Relaxed structures: K2SbNbO6

In K2SbNbO6, a fraction x of the K atoms was replaced by Na. Every composition used one cell of 10 atoms with 2 of these sites, and the atoms and the lattice relaxed.

K2SbNbO6 (Fm-3m), relaxed in LDA (Quantum ESPRESSO):
{"group": "Fm-3m", "cell": {"a": 7.892}, "sites": [["K", "8c", 0.25, 0.25, 0.25], ["Nb", "4a", 0, 0, 0], ["O", "24e", 0, 0, 0.2492], ["Sb", "4b", 0, 0, 0.5]]}

K2SbNbO6 (Fm-3m), relaxed in RPBE (SIESTA):
{"group": "Fm-3m", "cell": {"a": 8.143}, "sites": [["K", "8c", 0.25, 0.25, 0.25], ["Nb", "4a", 0, 0, 0], ["O", "24e", 0, 0, 0.2475], ["Sb", "4b", 0, 0, 0.5]]}

KNaSbNbO6 (F-43m), relaxed in LDA (Quantum ESPRESSO):
{"group": "F-43m", "cell": {"a": 7.851}, "sites": [["K", "4c", 0.25, 0.25, 0.25], ["Na", "4d", 0.25, 0.25, 0.75], ["Nb", "4a", 0, 0, 0], ["O", "24f", 0, 0, 0.2494], ["Sb", "4b", 0, 0, 0.5]]}

KNaSbNbO6 (F-43m), relaxed in RPBE (SIESTA):
{"group": "F-43m", "cell": {"a": 8.086}, "sites": [["K", "4c", 0.25, 0.25, 0.25], ["Na", "4d", 0.25, 0.25, 0.75], ["Nb", "4a", 0, 0, 0], ["O", "24f", 0, 0, 0.2479], ["Sb", "4b", 0, 0, 0.5]]}

Na2SbNbO6 (Fm-3m), unstable to distortion according to a learned potential, relaxed in LDA (Quantum ESPRESSO):
{"group": "Fm-3m", "cell": {"a": 7.807}, "sites": [["Na", "8c", 0.25, 0.25, 0.25], ["Nb", "4a", 0, 0, 0], ["O", "24e", 0, 0, 0.2496], ["Sb", "4b", 0, 0, 0.5]]}
